Crystal record: La2Co12P7 (P-6)

The starting structure is that of Eu2Co12P7 (Pm), with Eu replaced by La.

VASP relaxed the atoms and the lattice in PBE, with PBE PAW potentials (P, Co, La), a 520 eV cutoff, Gaussian smearing of 0.1 eV and 4×7×4 k-points along the computed cell's own vectors. The spins are collinear and spin–orbit coupling is left out, so no moment has an orbital part. An atom's moment is the part within a sphere round it, so the atoms' moments needn't add up to the cell's. In a test, such moments on V to Ni lay typically 0.2 to 0.4 μB from measured ordered moments. In a test, a search of spin orders like the one below ended with antiparallel spins for three in four known antiferromagnets, and with parallel ones for seven in eight ferromagnets.

Computing times, on virtual CPUs of a shared Intel Xeon server
Method | k-points | Work | Runs | Total CPU time
PBE (VASP) | 4×7×4 | 1 cell of 21 atoms, relaxed | 4 | 5.2 h
A total includes any relaxation, mostly from another method's geometry, and further runs for band edges, spin states, other properties or references, whose cells and meshes can differ.

The PBE formation energy is against the pure elements, each relaxed by the same method, and has no fitted corrections. In a test on known compounds, such values lay typically 0.05 eV per atom from measured enthalpies, and over 0.18 in one case of ten. It doesn't show whether the crystal is stable against other compounds.

Property | Method and value
Net spin moment of the 21-atom cell | PBE gives 5.28 μB
Formation energy | PBE gives −0.738 eV/atom
Volume | PBE gives 12.54 Å³ per atom

In PBE the state given has parallel spins, and no gap or one of under 0.1 eV. Its spins started with sizes of 2.5 μB on Co. The crystal was first relaxed from a start with parallel spins, and two other patterns of signs were then tried at that geometry. The first state is the one given. The nearest other had antiparallel spins that don't cancel, with a net moment of 2.31 μB for this cell, and lay 10 meV per atom of Co above it. So small a difference leaves the true order open. The relaxation kept the symmetry of the atoms and their starting spins. Any distortions of under 0.02 Å were then averaged out. The crystal started in the space group Pm and ended in P-6.

The crystal is hexagonal (P-6). Its 21-atom cell in fractional coordinates:
a, b, c = 9.132, 3.647, 9.132 Å; α, β, γ = 90°, 120°, 90°
P 0.8956 0 0.6007
P 0.7051 0 0.1044
P 0.3993 0 0.2949
P 0.293 0.5 0.8982
P 0.6052 0.5 0.707
P 0.1018 0.5 0.3948
P 0 0 0
Co 0.6265 0 0.5683
Co 0.9418 0 0.3735
Co 0.4317 0 0.0582
Co 0.1203 0 0.8515
Co 0.7312 0 0.8797
Co 0.1485 0 0.2688
Co 0.0512 0.5 0.6206
Co 0.5694 0.5 0.9488
Co 0.3794 0.5 0.4306
Co 0.8731 0.5 0.7698
Co 0.8967 0.5 0.1269
Co 0.2302 0.5 0.1033
La 0.3333 0 0.6667
La 0.6667 0.5 0.3333

Spin moments in μB, in the same order of atoms:
PBE: 0.00 0.00 0.00 0.00 0.00 0.00 −0.02 0.45 0.45 0.45 0.31 0.31 0.31 0.25 0.25 0.25 0.84 0.84 0.84 −0.02 −0.02